Relaxed structures: V3Mn3Ga2N2

One point defect at a time was put into V3Mn3Ga2N2: Mn-on-V antisite (site 1 of 2); Mn-on-Ga antisite (next to 4 Mn and 8 V). The perfect cell has 40 atoms. Its lattice was held, and the atoms relaxed.

A neutral Mn-on-Ga antisite (next to 4 Mn and 8 V) in V3Mn3Ga2N2 (P-4m2), 40-atom cell, spin-polarized, relaxed in PBE:
{"group": "I-4m2", "cell": {"a": 7.754, "c": 15.453}, "sites": [["Ga", "2b", 0, 0, 0.5], ["Ga", "2c", 0, 0.5, 0.25], ["Ga", "2d", 0, 0.5, 0.75], ["Ga", "4e", 0, 0, 0.2518], ["Ga", "4f", 0, 0.5, 0.0016], ["Mn", "2a", 0, 0, 0], ["Mn", "8h", 0.2444, 0.2556, 0.75], ["Mn", "8i", 0, 0.2478, 0.871], ["Mn", "8i", 0, 0.2485, 0.3693], ["N", "16j", 0.249, 0.2495, 0.8733], ["V", "8g", 0.2392, 0.2392, 0], ["V", "8i", 0, 0.2394, 0.1329], ["V", "8i", 0, 0.2574, 0.6283]]}
